Crystal record: Pu4BiSb3 (Pm-3m)

Pu4BiSb3 was modelled from PuBi (Fm-3m) by replacing 75% of the Bi by Sb in an ordered pattern.

How was it computed?
We optimised the atoms and lattice with plane-wave PBEsol in our DFT code, keeping the symmetry. We then ran the hybrid HSE06 (our DFT code) on the result.

Computing times, on virtual CPUs of a shared AMD EPYC server
Method | k-points | One run
PBEsol (our DFT code) | 6×6×6 | 82 s on 2 CPUs
HSE06 (our DFT code) | 5×5×5 | 5.8 min on 16 CPUs
One run is the wall time to compute the 8-atom cell from scratch, at fixed geometry with those k-points, plus any analysis of its bands, orbitals and charges, which differs between methods.

In compounds of U, Np and Pu the orbital moment opposes the spin and is usually the larger, so a spin moment doesn't compare with a measured moment. Several 5f metals to which DFT gives moments, such as δ-Pu and UAl2, really have no magnetic order. Spin-orbit coupling is strong in a 5f shell, and a method leaves it out unless its name or settings say otherwise. Spin-orbit coupling splits 5f bands by about 1 eV, so the gaps, masses and densities of states of a method without it are rough. Energies that count from Pu use its fcc form with parallel spins, and not the stable α phase. PBEsol: Without a Hubbard U, the 5f levels lie too near the Fermi level, and PBEsol's volumes for magnetic 5f compounds are typically 4 to 5% below the measured ones. HSE06: A partly filled 5f shell can settle in one of several states, which need not be the lowest, nor the same in every cell. HSE06 tends to make a metal's bands too wide and its moments too large, so a GGA is often nearer to measurement. The density of states is a broadened average over interpolated bands, and can be 20% or more from the value at the Fermi level itself. Bulk Pu4BiSb3 was computed with parallel spins. At its relaxed geometry under PBEsol, the lower of two antiparallel starts ends about 15 meV per magnetic atom higher, and no other order was tried.

Where are the atoms?
The crystal is cubic (Pm-3m). Its primitive cell in fractional coordinates:
a, b, c = 6.194, 6.194, 6.194 Å; α, β, γ = 90°, 90°, 90°
Sb 0.5 0.5 0.5
Sb 0 0.5 0
Sb 0 0 0.5
Bi 0.5 0 0
Pu 0 0 0
Pu 0 0.5 0.5
Pu 0.5 0 0.5
Pu 0.5 0.5 0

What is known of its stability?
At 0 K, PBEsol finds no imaginary vibration at the zone centre. Its PBEsol energy of mixing from PuBi and PuSb in the Fm-3m structure is +5 meV/atom.

What does the calculation predict?
Property | Method and value
Formation energy (eV/atom) | PBEsol gives −0.643
Spin moment per atom (μB) | PBEsol gives 2.52, HSE06 gives 2.51
Volume per atom (Å³) | PBEsol gives 29.70
Density of states within 0.4 eV of E_F (states/eV per atom) | PBEsol gives 3.65, HSE06 gives 0.47

It has no band gap in PBEsol, and the states at the Fermi level are mainly Pu f. It has none in HSE06 either. In VASP, PBEsol gives a formation energy of −0.586 eV/atom. BEEF-vdW in the program VASP disagrees on the volume per atom, giving 32.47 Å³. r2SCAN in our DFT code has no result, as its electronic state failed the program's own checks.